Relaxed structures: Ba3NBi

In Ba3NBi, a fraction x of the Bi atoms was replaced by As. Every composition used one cell of 10 atoms with 2 of these sites, and the atoms and the lattice relaxed.

Ba6N2BiAs (Fm-3m), unstable to distortion according to a learned potential, relaxed in PBEsol (VASP):
{"group": "Fm-3m", "cell": {"a": 10.82}, "sites": [["As", "4a", 0, 0, 0], ["Ba", "24d", 0, 0.25, 0.25], ["Bi", "4b", 0, 0, 0.5], ["N", "8c", 0.25, 0.25, 0.25]]}

Ba3NAs (Pm-3m), relaxed in r2SCAN (VASP):
{"group": "Pm-3m", "cell": {"a": 5.412}, "sites": [["As", "1a", 0, 0, 0], ["Ba", "3c", 0, 0.5, 0.5], ["N", "1b", 0.5, 0.5, 0.5]]}

Ba3NAs (Pm-3m), relaxed in PBEsol (VASP):
{"group": "Pm-3m", "cell": {"a": 5.345}, "sites": [["As", "1a", 0, 0, 0], ["Ba", "3c", 0, 0.5, 0.5], ["N", "1b", 0.5, 0.5, 0.5]]}
